Relaxed structures: HfPtSe2Te2

Sheets with different numbers of (100) layers were taken from layered HfPtSe2Te2, stacked as in the bulk. Indices refer to the conventional cell of the ordered crystal (Pm). Each sheet stands free in vacuum, and its atoms and in-plane lattice relaxed.

HfPtSe2Te2 (Pm), relaxed in PBE+D3(BJ):
{"group": "Pm", "cell": {"a": 6.136, "b": 3.824, "c": 6.251, "beta": 90.57}, "sites": [["Hf", "1b", 0.9666, 0.5, 0.4551], ["Pt", "1a", 0.0024, 0, 0.0293], ["Se", "1a", 0.6981, 0, 0.3432], ["Se", "1b", 0.7893, 0.5, 0.8521], ["Te", "1a", 0.2552, 0, 0.6708], ["Te", "1b", 0.2883, 0.5, 0.1495]]}

A sheet of HfPtSe2Te2 (Pm), 1 layer, relaxed in PBE+D3(BJ):
6
Lattice="3.786 0 0 0 6.2713 0 0 0 16.6222" pbc="T T F"
Se 0 4.201 6.492
Se 1.893 0.893 7.058
Hf 1.893 3.417 8.089
Pt 0 6.092 8.41
Te 0 2.08 9.901
Te 1.893 5.267 10.167

A sheet of HfPtSe2Te2 (Pm), 2 layers, relaxed in PBE+D3(BJ):
12
Lattice="3.7908 0 0 0 6.2577 0 0 0 22.7586" pbc="T T F"
Se 0 4.206 6.441
Se 1.895 0.937 6.971
Hf 1.895 3.437 8.042
Pt 0 6.115 8.319
Te 0 2.085 9.867
Te 1.895 5.339 10.068
Se 0 4.16 12.682
Se 1.895 0.929 13.267
Hf 1.895 3.441 14.314
Pt 0 6.102 14.604
Te 0 2.12 16.101
Te 1.895 5.293 16.375
